Computed properties of Ag2FI (P3m1)

This crystal was derived from Li2FCl (P3m1; itself made from LiF by substitution) by replacing Cl by I, then replacing Li by Ag.

How was it computed?
PBE: plane-wave DFT (VASP), gave the structure
G0W0@LDA: many-body GW (ABINIT), at the PBE geometry
SevenNet-0: machine-learned potential, relaxed for itself

Computing times, on virtual CPUs of a shared Intel Xeon (Granite Rapids) server
Method | k-points | One run
PBE (VASP) | 7×7×4 | not given
r2SCAN (our DFT code) | 7×7×4 | 30 s on 1 CPU
HSE06 (our DFT code) | 4×4×2 | 73 s on 1 CPU
G0W0@LDA (ABINIT) | 3×3×2 | not given
SevenNet-0 | n/a | under 1 s on 1 CPU
One run is the wall time to compute the 4-atom cell from scratch, at fixed geometry with those k-points, plus any analysis of its bands, orbitals and charges, which differs between methods.

A machine-learned potential finds that this structure, once disturbed, distorts and gains at least 44 meV per atom. The G0W0@LDA gap is rough, as its k-mesh is coarse. Spin-orbit coupling is left out of the properties listed below, though the crystal holds I. The formation energy's elemental references include the I2 molecule.

Where are the atoms?
The crystal is trigonal (P3m1). Its primitive cell in POSCAR format:
Ag2FI
1.0
2.2925 -3.9707 0
-4.585 0 0
0 0 -5.8277
Ag F I
2 1 1
Direct
0 0 0.3401
0.3333 0.6667 0.9793
0 0 0.9439
0.3333 0.6667 0.4868

What does the calculation predict?
Property | Method and value
Band gap (eV) | PBE gives 0.63, G0W0@LDA gives 1.62
Formation energy (eV/atom) | PBE gives −0.596, SevenNet-0 gives −0.632
Volume per atom (Å³) | PBE gives 26.52, SevenNet-0 gives 25.87
Harmonic-mean electron mass (m_e) | PBE gives 0.275
Harmonic-mean hole mass (m_e) | PBE gives 0.73
Highest TO phonon at Γ (cm⁻¹) | PBE gives 256, SevenNet-0 gives 267

In PBE the gap is indirect; the valence edge is mainly Ag d and I p; the conduction edge is mainly Ag s.

What is known of its stability?
At 0 K, PBE finds it unstable, with imaginary vibration at the zone centre (down to 62i cm⁻¹).